Crystal record: TiMoSn2S8 (P2/m)

TiMoSn2S8 was modelled from TiVSn2S8 (P2/m; itself made from SnS2 by substitution) by replacing V by Mo.

VASP relaxed the cell in r2SCAN+D3(BJ), with PBE PAW potentials (S, Ti_sv, Mo_sv, Sn_d), a 500 eV cutoff, Gaussian smearing of 0.1 eV.

Computing times, on virtual CPUs of a shared Intel Xeon server
Method | k-points | One run
r2SCAN+D3(BJ) (VASP) | 6×5×5 | not given
r2SCAN+D3(BJ) (GPAW) | 6×5×5 | 6.1 min on 8 CPUs
HSE06+D3(BJ) (VASP) | 4×3×3 | not given
One run is the wall time to compute the 12-atom cell from scratch, at fixed geometry with those k-points, plus any analysis of its bands, orbitals and charges, which differs between methods.

The formation energy's elemental references include the S8 molecule. The density of states is a broadened average over interpolated bands, and can be 20% or more from the value at the Fermi level itself.

Formation energy (eV/atom): r2SCAN+D3(BJ) gives −0.779
Volume per atom (Å³): r2SCAN+D3(BJ) gives 21.02
Density of states within 0.4 eV of E_F (states/eV per atom): r2SCAN+D3(BJ) gives 0.37

It has no band gap in r2SCAN+D3(BJ), and the states at the Fermi level are mainly Mo d and S p.

data_TiMoSn2S8
_symmetry_space_group_name_H-M 'P2/m'
_symmetry_Int_Tables_number 10
_cell_length_a 5.691
_cell_length_b 7.006
_cell_length_c 6.326
_cell_angle_alpha 90
_cell_angle_beta 90.39
_cell_angle_gamma 90
loop_
_atom_site_label
_atom_site_fract_x
_atom_site_fract_y
_atom_site_fract_z
S1 0.2459 0 0.31
S2 0.7543 0.247 0.1545
S3 0.2535 0.5 0.3146
Ti1 0 0.5 0
Mo1 0 0 0
Sn1 0 0.2537 0.5